Orthorhombic SrPb4Se5 from first principles

SrPb4Se5 was derived from SrSn4Se5 (Immm) by replacing Sn by Pb.

How was it computed?
Our DFT code relaxed the cell in HSE06, with our DFT code's soft PAW datasets, plane waves to 420 eV, Gaussian smearing of 0.02 eV. A copy was also relaxed with r2SCAN (our DFT code) and the machine-learned potential PET-MAD-S 1.6.

Computing times, on virtual CPUs of a shared AMD EPYC server
Method | k-points | One run
HSE06 (our DFT code) | 6×6×6 | 53 s on 12 CPUs
r2SCAN (our DFT code) | 6×6×6 | 2.1 min on 1 CPU
OFR2 (VASP) | 6×6×6 | not given
B3LYP (VASP) | 3×3×3 | not given
PET-MAD-S 1.6 | n/a | under 1 s on 1 CPU
One run is the wall time to compute the 10-atom cell from scratch, at fixed geometry with those k-points, plus any analysis of its bands, orbitals and charges, which differs between methods.

Spin-orbit coupling is left out of the properties listed below, though the crystal holds Pb.

Where are the atoms?
data_SrPb4Se5
_symmetry_space_group_name_H-M 'Immm'
_symmetry_Int_Tables_number 71
_cell_length_a 4.381
_cell_length_b 6.189
_cell_length_c 21.925
_cell_angle_alpha 90
_cell_angle_beta 90
_cell_angle_gamma 90
loop_
_atom_site_label
_atom_site_fract_x
_atom_site_fract_y
_atom_site_fract_z
Se1 0 0.5 0
Se2 0.5 0 0.101
Se3 0 0.5 0.1995
Sr1 0 0 0
Pb1 0 0 0.2006
Pb2 0 0 0.3995

Sr has 6 Se at 3.09 to 3.11 Å; Pb has 6 Se at 3.08 to 3.11 Å.

What does the calculation predict?
Property | HSE06 | r2SCAN | PET-MAD-S 1.6
Band gap (eV) | 1.39 | 1.24 | n/a
Formation energy (eV/atom) | −0.936 | −1.019 | −1.029
Volume per atom (Å³) | 29.72 | 29.81 | 29.80
Bulk modulus (GPa) | n/a | n/a | 49
Harmonic-mean hole mass (m_e) | n/a | 0.21 | n/a
Shear modulus (GPa) | n/a | n/a | 25

The hybrid B3LYP in the program VASP disagrees on the band gap, giving 1.87 eV. PBEsol in our DFT code disagrees on the band gap, giving 0.80 eV.

What is known of its stability?
At 0 K, PBEsol in our DFT code finds no imaginary vibration at the zone centre.